Computed properties of RbPbCl2Br (P21/m)

RbPbCl2Br was modelled from CsPbCl2Br (P21/m; itself made from CsPbI2Br by substitution) by replacing Cs by Rb.

How was it computed?
Structure relaxed by PBEsol in the program VASP. Also run on that structure: the hybrid HSE06@PBE (GPAW).

Computing times, on virtual CPUs of a shared server
Method | k-points | One run
PBEsol (VASP) | 6×2×4 | not given
HSE06@PBE (GPAW) | 3×1×2 | 1.7 min on 2 CPUs
One run is the wall time to compute the 10-atom cell from scratch, at fixed geometry with those k-points, plus any analysis of its bands, orbitals and charges, which differs between methods.

A machine-learned potential finds that this structure, once disturbed, distorts and gains at least 52 meV per atom. Spin-orbit coupling is left out of the properties listed below, though the crystal holds Pb. The formation energy's elemental references include the Br2 molecule. In PBEsol, the valence edge lies off the points of symmetry and was only roughly located, which at times puts the hole mass 10% or more off.

Where are the atoms?
The crystal is monoclinic (P21/m). Its primitive cell in extended XYZ format, in Å:
10
Lattice="4.1971 0 0.1247 0 14.6626 0 -0.0561 0 5.8879" pbc="T T T"
Cl 4.194 12.688 0.28
Cl -0.053 5.357 5.732
Cl -0.053 1.974 5.732
Cl 4.194 9.305 0.28
Br 2.071 0 3.006
Br 2.071 7.331 3.006
Rb 2.024 10.997 2.188
Rb 2.117 3.666 3.825
Pb 2.099 0 0.062
Pb 2.099 7.331 0.062

Rb has 4 Cl at 3.33 to 3.35 Å; Pb has 2 Br at 2.94 and 4 Cl at 2.89 Å.

What does the calculation predict?
Method | Band gap (eV) | Formation energy (eV/atom) | Volume per atom (Å³) | Harmonic-mean hole mass (m_e)
PBEsol | 2.57 | −1.397 | 36.25 | 0.44
HSE06@PBE | 3.38 | n/a | n/a | n/a

In PBEsol the gap is nearly direct; the valence edge is mainly Br p, Cl p and Pb s; the conduction edge is mainly Pb p.

What is known of its stability?
The machine-learned potential PET-MAD-S 1.6 relaxes the crystal into a higher symmetry, or very nearly so.